Relaxed structures: Ca2Ni2Ga3

Films of Ca2Ni2Ga3 were cut with (001) or (100) faces. Each has the bulk's composition, and bare surfaces. Indices refer to the conventional cell of the ordered crystal (C2/m). The in-plane lattice was held at the bulk's, and all atoms relaxed.

Ca2Ni2Ga3 (C2/m), relaxed in PBEsol (VASP):
{"group": "C2/m", "cell": {"a": 10.236, "b": 3.96, "c": 7.046, "beta": 119.14}, "sites": [["Ca", "4i", 0.1404, 0.5, 0.7672], ["Ga", "2a", 0, 0, 0], ["Ga", "4i", 0.1495, 0, 0.4425], ["Ni", "4i", 0.1211, 0.5, 0.1994]]}

Ca2Ni2Ga3 (C2/m), relaxed in GAM (VASP):
{"group": "C2/m", "cell": {"a": 10.192, "b": 4.111, "c": 7.071, "beta": 116.83}, "sites": [["Ca", "4i", 0.1412, 0.5, 0.7698], ["Ga", "2a", 0, 0, 0], ["Ga", "4i", 0.1435, 0, 0.4412], ["Ni", "4i", 0.1255, 0.5, 0.1968]]}

The (001) surface of Ca2Ni2Ga3 (C2/m), 12.3 Å film, relaxed in r2SCAN (VASP):
14
Lattice="3.9723 0 0 -1.9861 5.1881 0 0 0 24.6396" pbc="T T F"
Ga 0 3.536 6.845
Ca 1.986 1.253 7.44
Ni 1.986 4.029 8.098
Ga 0 3.471 9.373
Ni 1.986 2.902 10.523
Ca 0 0.565 10.581
Ga 0 3.459 11.987
Ga 1.986 1.764 12.653
Ni 0 2.321 14.116
Ca 1.986 4.659 14.058
Ga 1.986 1.753 15.266
Ni 0 1.194 16.541
Ca 0 3.971 17.199
Ga 1.986 1.688 17.795

The (001) surface of Ca2Ni2Ga3 (C2/m), 12.3 Å film, relaxed in PBEsol (VASP):
14
Lattice="3.9598 0 0 -1.9799 5.1184 0 0 0 24.6396" pbc="T T F"
Ga 0 3.484 6.835
Ca 1.98 1.237 7.531
Ni 1.98 3.995 8.105
Ga 0 3.448 9.377
Ni 1.98 2.864 10.53
Ca 0 0.57 10.591
Ga 0 3.447 11.99
Ga 1.98 1.706 12.65
Ca 1.98 4.584 14.049
Ni 0 2.29 14.109
Ga 1.98 1.706 15.263
Ni 0 1.159 16.535
Ca 0 3.916 17.108
Ga 1.98 1.669 17.805

The (001) surface of Ca2Ni2Ga3 (C2/m), 12.3 Å film, relaxed in GAM (VASP):
14
Lattice="4.1113 0 0 -2.0557 5.0948 0 0 0 24.6396" pbc="T T F"
Ga 0 3.565 6.576
Ca 2.056 1.362 7.687
Ni 2.056 4.173 7.92
Ga 0 3.532 9.248
Ni 2.056 2.838 10.451
Ca 0 0.602 10.587
Ga 0 3.487 11.95
Ga 2.056 1.643 12.689
Ca 2.056 4.528 14.052
Ni 0 2.292 14.189
Ga 2.056 1.598 15.391
Ni 0 0.957 16.719
Ca 0 3.768 16.953
Ga 2.056 1.565 18.064

The (100) surface of Ca2Ni2Ga3 (C2/m), 13.4 Å film, relaxed in PBEsol (VASP):
21
Lattice="3.9598 0 0 0 7.0461 0 0 0 24.6313" pbc="T T F"
Ca 0 6.901 6.503
Ga 1.98 2.3 6.603
Ni 0 3.682 6.92
Ga 1.98 4.644 7.821
Ni 0 5.462 8.882
Ca 0 2.234 9.131
Ga 1.98 6.995 9.125
Ga 0 6.747 10.97
Ca 1.98 4.43 11.05
Ni 1.98 1.265 11.232
Ga 0 2.072 12.316
Ni 1.98 2.879 13.399
Ca 1.98 6.761 13.581
Ga 0 4.443 13.662
Ca 0 1.91 15.5
Ga 1.98 4.196 15.507
Ni 0 5.729 15.749
Ga 1.98 6.547 16.81
Ni 0 0.463 17.711
Ga 1.98 1.845 18.028
Ca 0 4.29 18.129

The (100) surface of Ca2Ni2Ga3 (C2/m), 13.4 Å film, relaxed in GAM (VASP):
21
Lattice="4.1113 0 0 0 7.0707 0 0 0 24.6313" pbc="T T F"
Ga 2.056 2.001 6.536
Ca 0 6.655 6.476
Ni 0 3.503 6.724
Ga 2.056 4.439 7.708
Ni 0 5.245 8.875
Ga 2.056 6.881 9.027
Ca 0 2.134 9.098
Ca 2.056 4.367 11.014
Ga 0 6.689 11.005
Ni 2.056 1.248 11.177
Ga 0 2.08 12.316
Ni 2.056 2.911 13.454
Ga 0 4.541 13.626
Ca 2.056 6.863 13.617
Ca 0 2.026 15.534
Ga 2.056 4.349 15.604
Ni 0 5.985 15.756
Ga 2.056 6.791 16.924
Ni 0 0.656 17.908
Ga 2.056 2.159 18.096
Ca 0 4.575 18.155
